Crystal record: TiIrCo2 (P4/mmm)

This crystal was derived from TaIrCo2 (P4/mmm; itself made from TaCo3 by substitution) by replacing Ta by Ti.

r2SCAN: meta-GGA DFT (VASP), gave the structure
PBEsol: plane-wave DFT (GPAW), relaxed for itself
MACE-MPA-0: machine-learned potential, relaxed for itself
MS2: meta-GGA DFT (GPAW), relaxed for itself

Computing times, on virtual CPUs of a shared Intel Xeon server
Method | k-points | One run
r2SCAN (VASP) | 10×10×11 | not given
r2SCAN (GPAW) | 10×10×11 | 2.2 min on 6 CPUs
PBEsol (GPAW) | 10×10×11 | 2.4 min on 2 CPUs
MS2 (GPAW) | 10×10×11 | 89 s on 8 CPUs
MACE-MPA-0 | n/a | under 1 s on 1 CPU
One run is the wall time to compute the 4-atom cell from scratch, at fixed geometry with those k-points, plus any analysis of its bands, orbitals and charges, which differs between methods.

The properties listed below are for a state with no moment on Co. The Fermi velocity is from interpolated bands, which at times puts it 10 to 20% too low. The density of states is a broadened average over interpolated bands, and can be 20% or more from the value at the Fermi level itself.

The crystal is tetragonal (P4/mmm). Its primitive cell in extended XYZ format, in Å:
4
Lattice="3.6621 0 0 0 3.6621 0 0 0 3.6624" pbc="T T T"
Co 1.831 0 1.831
Co 0 1.831 1.831
Ti 0 0 0
Ir 1.831 1.831 0

Property | r2SCAN | PBEsol | MACE-MPA-0 | MS2
Formation energy (eV/atom) | −0.351 | −0.450 | −0.418 | −0.454
Volume per atom (Å³) | 12.28 | 12.11 | 12.73 | 12.17
Bulk modulus (GPa) | n/a | n/a | 208 | n/a
Density of states at E_F (states/eV per atom) | 0.95 | 1.09 | n/a | 0.77
Shear modulus (GPa) | n/a | n/a | 100 | n/a
Debye temperature from elasticity (K) | n/a | n/a | 417 | n/a
Highest phonon at Γ (cm⁻¹) | 267 | 272 | 248 | n/a
Mean Fermi velocity (10⁵ m/s) | 3.2 | 3.1 | n/a | 3.4

It has no band gap in r2SCAN, and the states at the Fermi level are mainly Co d and Ir d. Local-orbital PBEsol in the program CP2K disagrees on the shear modulus, giving 142 GPa.

At 0 K, r2SCAN finds no imaginary vibration at the zone centre.